Relaxed structures: BaAg2HfO4

In BaAg2HfO4, a fraction x of the Hf atoms was replaced by Zr. Every composition used one cell of 16 atoms with 2 of these sites, and the atoms and the lattice relaxed.

BaAg2HfO4 (C2/m), relaxed in PBEsol (VASP):
{"group": "C2/m", "cell": {"a": 12.494, "b": 3.395, "c": 6.712, "beta": 98.75}, "sites": [["Ag", "4i", 0.2479, 0.5, 0.6803], ["Ba", "2b", 0, 0.5, 0], ["Hf", "2c", 0, 0, 0.5], ["O", "4i", 0.0822, 0.5, 0.6481], ["O", "4i", 0.0886, 0, 0.2692]]}

BaAg2ZrO4 (C2/m), relaxed in PBEsol (VASP):
{"group": "C2/m", "cell": {"a": 12.496, "b": 3.439, "c": 6.719, "beta": 98.76}, "sites": [["Ag", "4i", 0.2479, 0.5, 0.6801], ["Ba", "2b", 0, 0.5, 0], ["O", "4i", 0.0827, 0.5, 0.65], ["O", "4i", 0.0886, 0, 0.2665], ["Zr", "2c", 0, 0, 0.5]]}
